Trigonal Lu4Co7Ni3Ga4 from first principles

The starting structure is that of Sm2Co5Ga2 (R-3m), with the Co on one of its sites replaced by Ni, and Sm replaced by Lu.

Method
VASP relaxed the atoms and the lattice in PBE, with PBE PAW potentials (Co, Ni_pv, Ga_d, Lu_3), a 520 eV cutoff, Gaussian smearing of 0.1 eV and 6×6×6 k-points along the computed cell's own vectors. The spins are collinear and spin–orbit coupling is left out, so no moment has an orbital part. An atom's moment is the part within a sphere round it, so the atoms' moments needn't add up to the cell's. In a test, such moments on V to Ni lay typically 0.2 to 0.4 μB from measured ordered moments. In a test, a search of spin orders like the one below ended with antiparallel spins for three in four known antiferromagnets, and with parallel ones for seven in eight ferromagnets.

Computing times, on virtual CPUs of a shared server
Method | k-points | Work | Runs | Total CPU time
PBE (VASP) | 6×6×6 | 1 cell of 18 atoms, relaxed | 4 | 15 h
A total includes any relaxation, mostly from another method's geometry, and further runs for band edges, spin states, other properties or references, whose cells and meshes can differ.

The PBE formation energy is against the pure elements, each relaxed by the same method, and has no fitted corrections. In a test on known compounds, such values lay typically 0.05 eV per atom from measured enthalpies, and over 0.18 in one case of ten. It doesn't show whether the crystal is stable against other compounds.

Structure
The crystal is trigonal, R-3m (No. 166, hexagonal axes), with a = 5.110 Å, c = 34.769 Å. These and the sites are of the conventional cell, and the computed one has 18 atoms.

Element | Site | Position | Spin moment in PBE (μB)
Co | 3b | 0, 0, 1/2 | 1.36
Co | 18h | 0.5009, 0.0018, 0.1121 | 0.85
Ni | 9e | 0, 1/2, 0 | −0.05
Ga | 6c | 0, 0, 0.2771 | −0.02
Ga | 6c | 0, 0, 0.3897 | −0.03
Lu | 6c | 0, 0, 0.0503 | −0.10
Lu | 6c | 0, 0, 0.1477 | −0.21

Results
Property | Method and value
Net spin moment of the 18-atom cell | PBE gives 5.32 μB
Formation energy | PBE gives −0.420 eV/atom
Volume | PBE gives 14.56 Å³ per atom

In PBE the state given has parallel spins, and no gap or one of under 0.1 eV. Its spins started with sizes of 2.5 μB on Co and 1.5 μB on Ni. The crystal was first relaxed from a start with parallel spins, and two other patterns of signs were then tried at that geometry. The first state is the one given. The nearest other had no atom with a moment of 0.1 μB or more, with a net moment of 0.04 μB for this cell, and lay 40 meV per atom of Co above it. An order that wasn't tried may lie lower. The relaxation kept the symmetry of the atoms and their starting spins. Any distortions of under 0.02 Å were then averaged out.